Relaxed structures: Nb4AlGeC2

In Nb4AlGeC2, every Al atom was replaced by Si, Zn or Ga. Each began in the structure of Nb4AlGeC2, and the atoms and the lattice relaxed within its symmetry.

Nb4AlGeC2 (P-6m2), relaxed in SG4 (VASP):
{"group": "P-6m2", "cell": {"a": 3.143, "c": 13.229}, "sites": [["Al", "1a", 0, 0, 0], ["C", "2i", "2/3", "1/3", 0.2562], ["Ge", "1d", "1/3", "2/3", 0.5], ["Nb", "2g", 0, 0, 0.3478], ["Nb", "2h", "1/3", "2/3", 0.1664]]}

Nb4SiGeC2 (P-6m2), relaxed in SG4 (VASP):
{"group": "P-6m2", "cell": {"a": 3.192, "c": 12.512}, "sites": [["C", "2i", "2/3", "1/3", 0.2472], ["Ge", "1d", "1/3", "2/3", 0.5], ["Nb", "2g", 0, 0, 0.3407], ["Nb", "2h", "1/3", "2/3", 0.1524], ["Si", "1a", 0, 0, 0]]}

Nb4ZnGeC2 (P-6m2), relaxed in PBEsol (our DFT code):
{"group": "P-6m2", "cell": {"a": 3.168, "c": 13.037}, "sites": [["C", "2i", "2/3", "1/3", 0.2535], ["Ge", "1d", "1/3", "2/3", 0.5], ["Nb", "2g", 0, 0, 0.346], ["Nb", "2h", "1/3", "2/3", 0.1658], ["Zn", "1a", 0, 0, 0]]}

Nb4ZnGeC2 (P-6m2), relaxed in SG4 (VASP):
{"group": "P-6m2", "cell": {"a": 3.159, "c": 13.084}, "sites": [["C", "2i", "2/3", "1/3", 0.2537], ["Ge", "1d", "1/3", "2/3", 0.5], ["Nb", "2g", 0, 0, 0.3459], ["Nb", "2h", "1/3", "2/3", 0.1662], ["Zn", "1a", 0, 0, 0]]}

Nb4GaGeC2 (P-6m2), relaxed in PBEsol (our DFT code):
{"group": "P-6m2", "cell": {"a": 3.167, "c": 13.005}, "sites": [["C", "2i", "2/3", "1/3", 0.2537], ["Ga", "1a", 0, 0, 0], ["Ge", "1d", "1/3", "2/3", 0.5], ["Nb", "2g", 0, 0, 0.3458], ["Nb", "2h", "1/3", "2/3", 0.1634]]}

Nb4GaGeC2 (P-6m2), relaxed in SG4 (VASP):
{"group": "P-6m2", "cell": {"a": 3.158, "c": 13.034}, "sites": [["C", "2i", "2/3", "1/3", 0.2539], ["Ga", "1a", 0, 0, 0], ["Ge", "1d", "1/3", "2/3", 0.5], ["Nb", "2g", 0, 0, 0.3458], ["Nb", "2h", "1/3", "2/3", 0.1637]]}

Nb4ZnGeC2 (P-6m2), held on the lattice of Nb4AlGeC2, relaxed in r2SCAN (our DFT code):
{"group": "P-6m2", "cell": {"a": 3.179, "c": 13.223}, "sites": [["C", "2i", "2/3", "1/3", 0.2542], ["Ge", "1d", "1/3", "2/3", 0.5], ["Nb", "2g", 0, 0, 0.3469], ["Nb", "2h", "1/3", "2/3", 0.1668], ["Zn", "1a", 0, 0, 0]]}

Nb4ZnGeC2 (P-6m2), held on the lattice of Nb4AlGeC2, relaxed in PBEsol (our DFT code):
{"group": "P-6m2", "cell": {"a": 3.151, "c": 13.205}, "sites": [["C", "2i", "2/3", "1/3", 0.2533], ["Ge", "1d", "1/3", "2/3", 0.5], ["Nb", "2g", 0, 0, 0.3453], ["Nb", "2h", "1/3", "2/3", 0.166], ["Zn", "1a", 0, 0, 0]]}

Nb4ZnGeC2 (P-6m2), held on the lattice of Nb4AlGeC2, relaxed in SG4 (VASP):
{"group": "P-6m2", "cell": {"a": 3.142, "c": 13.23}, "sites": [["C", "2i", "2/3", "1/3", 0.2535], ["Ge", "1d", "1/3", "2/3", 0.5], ["Nb", "2g", 0, 0, 0.3452], ["Nb", "2h", "1/3", "2/3", 0.1663], ["Zn", "1a", 0, 0, 0]]}
